Relaxed structures: TlBiF4

One point defect at a time was put into TlBiF4: F vacancy (site 2 of 4); Tl-on-Bi antisite. The perfect cell has 24 atoms. Its lattice was held, and the atoms relaxed.

TlBiF4 (P21), relaxed in PBE (VASP):
{"group": "P2_1", "cell": {"a": 5.776, "b": 5.777, "c": 8.133, "beta": 90.09}, "sites": [["Bi", "2a", 0.2498, 0.4997, 0.3923], ["F", "2a", 0.0316, 0.282, 0.5993], ["F", "2a", 0.0737, 0.3235, 0.1906], ["F", "2a", 0.4259, 0.6765, 0.1916], ["F", "2a", 0.467, 0.7183, 0.5988], ["Tl", "2a", 0.2501, 0.4999, 0.8846]]}

A neutral F vacancy (site 2 of 4) in TlBiF4 (P21), 24-atom cell, spin-polarized, relaxed in PBE (VASP):
23
Lattice="-5.7763 5.7767 0.0031 -5.7763 -5.7767 0.0031 5.7685 0 8.1295" pbc="T T T"
Tl -7.283 -2.825 1.005
Tl -7.215 2.877 1.037
F -5.181 -1.217 1.536
F -3.118 0.854 1.527
F -9.153 1.032 1.547
F -5.369 4.812 1.533
F -5.787 1.45 2.839
Bi -4.26 -0.067 3.139
Bi 1.364 0.066 3.192
F -0.283 1.716 3.168
F -2.551 -1.785 3.347
F -2.791 4.233 3.269
F -3.138 -4.476 4.898
F -5.621 -1.209 4.873
F 0.13 -1.216 4.901
F -3.12 1.302 4.877
Bi -1.498 2.946 4.938
Bi -1.467 -2.88 5.088
F -0.451 1.898 6.517
F -2.507 3.959 6.565
F -0.436 -3.907 6.865
Tl 1.434 0 7.193
Tl -4.42 0.082 7.2

A neutral Tl-on-Bi antisite in TlBiF4 (P21), 24-atom cell, relaxed in PBE (VASP):
24
Lattice="-5.7763 5.7767 0.0031 -5.7763 -5.7767 0.0031 5.7685 0 8.1295" pbc="T T T"
Tl -7.221 -2.889 0.949
Tl -7.22 2.887 0.952
F -5.354 -1.016 1.55
F -9.088 1.024 1.545
F -5.358 4.755 1.541
F -3.319 1.017 1.558
Bi -4.337 -0.002 3.202
Tl 1.441 0.001 3.178
F -2.703 -1.632 3.284
F -5.964 1.632 3.286
F -0.118 1.561 3.379
F -2.776 4.219 3.381
F -3.12 -4.56 4.743
F 0.227 -1.213 4.74
Bi -1.447 -2.888 4.906
F -5.604 -1.263 4.863
F -3.079 1.26 4.859
Bi -1.45 2.887 4.943
F -0.445 -3.89 6.569
F -2.451 -1.886 6.566
F -0.445 1.883 6.588
F -2.454 3.89 6.587
Tl 1.439 0 7.135
Tl -4.339 -0.001 7.328
